Relaxed structures: UGa3

In UGa3, one Ga atom in 24 was replaced by Cd or Pb. All runs used one cell of 32 atoms, in which the atoms and the lattice relaxed.

UGa3 (Pm-3m), spin-polarized, relaxed in rVV10:
{"group": "Pm-3m", "cell": {"a": 4.309}, "sites": [["Ga", "3c", 0, 0.5, 0.5], ["U", "1a", 0, 0, 0]]}

UGa3 (Pm-3m), spin-polarized, relaxed in HSE06:
{"group": "Pm-3m", "cell": {"a": 4.267}, "sites": [["Ga", "3c", 0, 0.5, 0.5], ["U", "1a", 0, 0, 0]]}

Cd substituting for Ga in UGa3 (Pm-3m), 1 in 24, spin-polarized, relaxed in PBEsol:
{"group": "P4/mmm", "cell": {"a": 8.461, "c": 8.362}, "sites": [["Cd", "1c", 0.5, 0.5, 0], ["Ga", "1a", 0, 0, 0], ["Ga", "1b", 0, 0, 0.5], ["Ga", "1d", 0.5, 0.5, 0.5], ["Ga", "2e", 0, 0.5, 0.5], ["Ga", "2f", 0, 0.5, 0], ["Ga", "8s", 0, 0.2502, 0.2526], ["Ga", "8t", 0.247, 0.5, 0.2483], ["U", "4j", 0.2436, 0.2436, 0], ["U", "4k", 0.251, 0.251, 0.5]]}

Cd substituting for Ga in UGa3 (Pm-3m), 1 in 24, spin-polarized, relaxed in rVV10:
{"group": "P4/mmm", "cell": {"a": 8.686, "c": 8.583}, "sites": [["Cd", "1c", 0.5, 0.5, 0], ["Ga", "1a", 0, 0, 0], ["Ga", "1b", 0, 0, 0.5], ["Ga", "1d", 0.5, 0.5, 0.5], ["Ga", "2e", 0, 0.5, 0.5], ["Ga", "2f", 0, 0.5, 0], ["Ga", "8s", 0, 0.2502, 0.2527], ["Ga", "8t", 0.2472, 0.5, 0.2481], ["U", "4j", 0.2437, 0.2437, 0], ["U", "4k", 0.2509, 0.2509, 0.5]]}

Cd substituting for Ga in UGa3 (Pm-3m), 1 in 24, spin-polarized, relaxed in HSE06:
{"group": "P4/mmm", "cell": {"a": 8.603, "c": 8.51}, "sites": [["Cd", "1c", 0.5, 0.5, 0], ["Ga", "1a", 0, 0, 0], ["Ga", "1b", 0, 0, 0.5], ["Ga", "1d", 0.5, 0.5, 0.5], ["Ga", "2e", 0, 0.5, 0.5], ["Ga", "2f", 0, 0.5, 0], ["Ga", "8s", 0, 0.251, 0.2522], ["Ga", "8t", 0.2456, 0.5, 0.2483], ["U", "4j", 0.2442, 0.2442, 0], ["U", "4k", 0.2505, 0.2505, 0.5]]}

Pb substituting for Ga in UGa3 (Pm-3m), 1 in 24, spin-polarized, relaxed in PBEsol:
{"group": "P4/mmm", "cell": {"a": 8.467, "c": 8.398}, "sites": [["Ga", "1a", 0, 0, 0], ["Ga", "1b", 0, 0, 0.5], ["Ga", "1d", 0.5, 0.5, 0.5], ["Ga", "2e", 0, 0.5, 0.5], ["Ga", "2f", 0, 0.5, 0], ["Ga", "8s", 0, 0.2488, 0.2515], ["Ga", "8t", 0.2386, 0.5, 0.2534], ["Pb", "1c", 0.5, 0.5, 0], ["U", "4j", 0.2451, 0.2451, 0], ["U", "4k", 0.2499, 0.2499, 0.5]]}

Pb substituting for Ga in UGa3 (Pm-3m), 1 in 24, spin-polarized, relaxed in rVV10:
{"group": "P4/mmm", "cell": {"a": 8.687, "c": 8.618}, "sites": [["Ga", "1a", 0, 0, 0], ["Ga", "1b", 0, 0, 0.5], ["Ga", "1d", 0.5, 0.5, 0.5], ["Ga", "2e", 0, 0.5, 0.5], ["Ga", "2f", 0, 0.5, 0], ["Ga", "8s", 0, 0.2488, 0.2517], ["Ga", "8t", 0.2383, 0.5, 0.2533], ["Pb", "1c", 0.5, 0.5, 0], ["U", "4j", 0.2449, 0.2449, 0], ["U", "4k", 0.2498, 0.2498, 0.5]]}

Pb substituting for Ga in UGa3 (Pm-3m), 1 in 24, spin-polarized, relaxed in HSE06:
{"group": "P4/mmm", "cell": {"a": 8.6, "c": 8.536}, "sites": [["Ga", "1a", 0, 0, 0], ["Ga", "1b", 0, 0, 0.5], ["Ga", "1d", 0.5, 0.5, 0.5], ["Ga", "2e", 0, 0.5, 0.5], ["Ga", "2f", 0, 0.5, 0], ["Ga", "8s", 0, 0.2493, 0.2518], ["Ga", "8t", 0.2353, 0.5, 0.2534], ["Pb", "1c", 0.5, 0.5, 0], ["U", "4j", 0.2458, 0.2458, 0], ["U", "4k", 0.2496, 0.2496, 0.5]]}
